Orthorhombic CsRbNa2ZrTiO6 from first principles

CsRbNa2ZrTiO6 was built from CsNaTiO3 (Cmcm) by replacing 50% of the Cs by Rb in an ordered pattern, then replacing 50% of the Ti by Zr in an ordered pattern.

The DFT code relaxed the cell in r2SCAN, with the DFT code's soft PAW datasets, plane waves to 500 eV, Gaussian smearing of 0.02 eV. A copy was also relaxed with the hybrid HSE06 and PBEsol.

Computing times, on virtual CPUs of a shared Intel Xeon server
Method | k-points | One run
r2SCAN | 5×5×5 | 3.6 min on 2 CPUs
PBEsol | 5×5×5 | 1.7 min on 1 CPU
r2SCAN+D3(BJ) | 5×5×5 | 2.4 min on 1 CPU
PBE0-1/3+SOC | 3×3×3 | 5.2 min on 8 CPUs
HSE06 | 3×3×3 | 2.7 min on 1 CPU
One run is the wall time to compute the 12-atom cell from scratch, at fixed geometry with those k-points, plus any analysis of its bands, orbitals and charges, which differs between methods. Semilocal runs correct the energies, forces and stresses of PBE0-1/3+SOC and HSE06 for a coarse k-mesh, and a single run's time leaves them out.

The HSE06 k-mesh is coarse, which can put its gap about 0.05 eV off.

Band gap (eV): r2SCAN gives 4.09, HSE06 gives 5.30, PBEsol gives 3.60
Formation energy (eV/atom): r2SCAN gives −2.677, HSE06 gives −2.525, PBEsol gives −2.503
Volume per atom (Å³): r2SCAN gives 16.34, HSE06 gives 16.49, PBEsol gives 16.17
Mean static permittivity: r2SCAN gives 9.7, PBEsol gives 10.5

In r2SCAN the gap is indirect; the valence edge is mainly O p; the conduction edge is mainly Ti d. PBE0-1/3 typically makes a semiconductor's gap 1.1 eV too wide. The hybrid PBE0-1/3+SOC in a DFT program disagrees on the band gap, giving 6.87 eV.

At 0 K, r2SCAN finds no imaginary vibration at the zone centre. Its r2SCAN energy of mixing from CsRbNa2Ti2O6 and CsRbNa2Zr2O6 in the Amm2 structure is +7 meV/atom.

data_CsRbNa2ZrTiO6
_symmetry_space_group_name_H-M 'Amm2'
_symmetry_Int_Tables_number 38
_cell_length_a 5.748
_cell_length_b 6.013
_cell_length_c 11.344
_cell_angle_alpha 90
_cell_angle_beta 90
_cell_angle_gamma 90
loop_
_atom_site_label
_atom_site_fract_x
_atom_site_fract_y
_atom_site_fract_z
O1 0.5 0 0.7204
O2 0 0 0.2913
O3 0.2407 0.2166 0.4945
Na1 0.5 0 0.9247
Na2 0 0 0.0719
Zr1 0.5 0 0.552
Ti1 0 0 0.4459
Rb1 0.5 0 0.2429
Cs1 0 0 0.7728